Relaxed structures: In3PSb2

In In3PSb2, one In atom in 12 (next to 4 Sb) was replaced by Sn, Hg or Pb. All runs used one cell of 24 atoms, in which the atoms and the lattice relaxed.

Sn substituting for In (next to 4 Sb) in In3PSb2 (P3m1), 1 in 12, relaxed in r2SCAN:
{"group": "P3m1", "cell": {"a": 9.007, "c": 11.032}, "sites": [["In", "1b", "1/3", "2/3", 0.6445], ["In", "1c", "2/3", "1/3", 0.3549], ["In", "3d", 0.1659, 0.3318, 0.3566], ["In", "3d", 0.3361, 0.168, 0.6474], ["In", "3d", 0.5019, 0.0039, 0.9963], ["P", "1b", "1/3", "2/3", 0.4124], ["P", "3d", 0.333, 0.1665, 0.4153], ["Sb", "1a", 0, 0, 0.7396], ["Sb", "1c", "2/3", "1/3", 0.0951], ["Sb", "3d", 0.0015, 0.5008, 0.7409], ["Sb", "3d", 0.1687, 0.3374, 0.0948], ["Sn", "1a", 0, 0, 0.9995]]}

Sn substituting for In (next to 4 Sb) in In3PSb2 (P3m1), 1 in 12, relaxed in PBEsol:
{"group": "P3m1", "cell": {"a": 8.952, "c": 10.975}, "sites": [["In", "1b", "1/3", "2/3", 0.6436], ["In", "1c", "2/3", "1/3", 0.3558], ["In", "3d", 0.1658, 0.3316, 0.3567], ["In", "3d", 0.3359, 0.168, 0.6473], ["In", "3d", 0.5021, 0.0043, 0.996], ["P", "1b", "1/3", "2/3", 0.4113], ["P", "3d", 0.333, 0.1665, 0.415], ["Sb", "1a", 0, 0, 0.7401], ["Sb", "1c", "2/3", "1/3", 0.096], ["Sb", "3d", 0.0018, 0.5009, 0.7408], ["Sb", "3d", 0.1691, 0.3383, 0.0952], ["Sn", "1a", 0, 0, 0.0001]]}

Hg substituting for In (next to 4 Sb) in In3PSb2 (P3m1), 1 in 12, relaxed in r2SCAN:
{"group": "P3m1", "cell": {"a": 8.906, "c": 11.095}, "sites": [["Hg", "1a", 0, 0, 0.9906], ["In", "1b", "1/3", "2/3", 0.6495], ["In", "1c", "2/3", "1/3", 0.3493], ["In", "3d", 0.0032, 0.5016, 0.9996], ["In", "3d", 0.1674, 0.3348, 0.3502], ["In", "3d", 0.3323, 0.1662, 0.6462], ["P", "1b", "1/3", "2/3", 0.419], ["P", "3d", 0.3341, 0.167, 0.4156], ["Sb", "1a", 0, 0, 0.7438], ["Sb", "1c", "2/3", "1/3", 0.0928], ["Sb", "3d", 0.1636, 0.3271, 0.0945], ["Sb", "3d", 0.5005, 0.0011, 0.7455]]}

Hg substituting for In (next to 4 Sb) in In3PSb2 (P3m1), 1 in 12, relaxed in PBEsol:
{"group": "P3m1", "cell": {"a": 8.849, "c": 11.042}, "sites": [["Hg", "1a", 0, 0, 0.9905], ["In", "1b", "1/3", "2/3", 0.6491], ["In", "1c", "2/3", "1/3", 0.3492], ["In", "3d", 0.0039, 0.5019, 0.9999], ["In", "3d", 0.1674, 0.3348, 0.3504], ["In", "3d", 0.3323, 0.1662, 0.6457], ["P", "1b", "1/3", "2/3", 0.4185], ["P", "3d", 0.3341, 0.167, 0.4152], ["Sb", "1a", 0, 0, 0.7446], ["Sb", "1c", "2/3", "1/3", 0.0929], ["Sb", "3d", 0.1629, 0.3258, 0.0947], ["Sb", "3d", 0.5006, 0.0012, 0.7459]]}

Pb substituting for In (next to 4 Sb) in In3PSb2 (P3m1), 1 in 12, relaxed in r2SCAN:
{"group": "P3m1", "cell": {"a": 9.006, "c": 11.101}, "sites": [["In", "1b", "1/3", "2/3", 0.6497], ["In", "1c", "2/3", "1/3", 0.3497], ["In", "3d", 0.167, 0.334, 0.356], ["In", "3d", 0.3375, 0.1687, 0.6456], ["In", "3d", 0.5012, 0.0024, 0.9972], ["P", "1b", "1/3", "2/3", 0.4191], ["P", "3d", 0.3348, 0.1674, 0.4144], ["Pb", "1a", 0, 0, 0.9974], ["Sb", "1a", 0, 0, 0.7296], ["Sb", "1c", "2/3", "1/3", 0.0927], ["Sb", "3d", 0.0001, 0.5001, 0.7426], ["Sb", "3d", 0.1722, 0.3444, 0.098]]}

Pb substituting for In (next to 4 Sb) in In3PSb2 (P3m1), 1 in 12, relaxed in PBEsol:
{"group": "P3m1", "cell": {"a": 8.955, "c": 11.033}, "sites": [["In", "1b", "1/3", "2/3", 0.6484], ["In", "1c", "2/3", "1/3", 0.3513], ["In", "3d", 0.1668, 0.3336, 0.3565], ["In", "3d", 0.3371, 0.1685, 0.6455], ["In", "3d", 0.5016, 0.0033, 0.9965], ["P", "1b", "1/3", "2/3", 0.4175], ["P", "3d", 0.3344, 0.1672, 0.4141], ["Pb", "1a", 0, 0, 0.9988], ["Sb", "1a", 0, 0, 0.7318], ["Sb", "1c", "2/3", "1/3", 0.0939], ["Sb", "3d", 0.0004, 0.5002, 0.742], ["Sb", "3d", 0.1726, 0.3452, 0.0981]]}
